Monoclinic PdPtNi2Te8 from first principles

This crystal was modelled from PtNiS4 (P2/m) by replacing S by Te, then replacing 50% of the Pt by Pd in an ordered pattern.

How was it computed?
We optimised the atoms and lattice with plane-wave r2SCAN+D3(BJ), keeping the symmetry. For comparison we relaxed it with the hybrid HSE06+D3(BJ) and rVV10.

Computing times, on virtual CPUs of a shared AMD EPYC server
Method | k-points | One run
r2SCAN+D3(BJ) | 5×5×5 | 2.3 min on 1 CPU
rVV10 | 5×5×5 | 1.8 min on 1 CPU
r2SCAN | 5×5×5 | 71 s on 1 CPU
HSE06+D3(BJ) | 5×5×5 | 97 s on 8 CPUs
PBEsol+DMFT (w2dynamics) | 6×6×6 | not given
One run is the wall time to compute the 12-atom cell from scratch, at fixed geometry with those k-points, plus any analysis of its bands, orbitals and charges, which differs between methods. DMFT's k-points and times are for primitive cells, which can have fewer atoms, and one run covers its bands and all the iterations of its loop.

The properties listed below are for a state with no moment on Ni. HSE06+D3(BJ): In tests on layered crystals, this functional made a layer's own lattice about 1% too small, and put the layers about 3% too close. HSE06+D3(BJ) tends to make a metal's bands too wide and its moments too large, so a GGA is often nearer to measurement. The density of states is a broadened average over interpolated bands, and can be 20% or more from the value at the Fermi level itself.

What does the calculation predict?
Property | Method and value
Formation energy (eV/atom) | r2SCAN+D3(BJ) gives −0.308, HSE06+D3(BJ) gives −0.401, rVV10 gives −0.241
Volume per atom (Å³) | r2SCAN+D3(BJ) gives 23.54, HSE06+D3(BJ) gives 21.98, rVV10 gives 25.23
Bulk modulus (GPa) | HSE06+D3(BJ) gives 80, rVV10 gives 54
Density of states within 0.4 eV of E_F (states/eV per atom) | r2SCAN+D3(BJ) gives 0.48, HSE06+D3(BJ) gives 0.39, rVV10 gives 0.55

It has no band gap in r2SCAN+D3(BJ), and the states at the Fermi level are mainly Te p and Ni d. It has none in HSE06+D3(BJ) either. Dynamical mean-field theory (PBEsol+DMFT in w2dynamics; U = 8.5 eV and J = 0.93 eV on Ni d; U = 5.1 eV and J = 0.7 eV on Pd d; a static U of 2 eV on Te p) describes the paramagnet at 600 K. Such results depend on U and J, and some true Mott insulators stay metals. The paramagnet is a Fermi liquid. It has a mass enhancement of 1.1 and no large unscreened d moment.

What is known of its stability?
At 0 K, r2SCAN+D3(BJ) finds no imaginary vibration at the zone centre.

Where are the atoms?
The crystal is monoclinic (C2/m). Its primitive cell in extended XYZ format, in Å:
12
Lattice="-0.8959 3.9445 5.1498 -0.8959 -3.9445 5.1498 6.7454 0 1.2001" pbc="T T T"
Te 1.522 0.009 4.191
Te 0.626 -0.009 9.341
Te 4.328 -0.009 2.159
Te 3.432 0.009 7.308
Te -0.068 -1.972 6.615
Te -0.067 1.972 6.618
Te 5.02 1.972 4.882
Te 5.022 -1.972 4.885
Ni -0.896 3.936 5.15
Ni -0.896 0.009 5.15
Pd 2.477 -1.972 5.75
Pt 2.477 1.972 5.75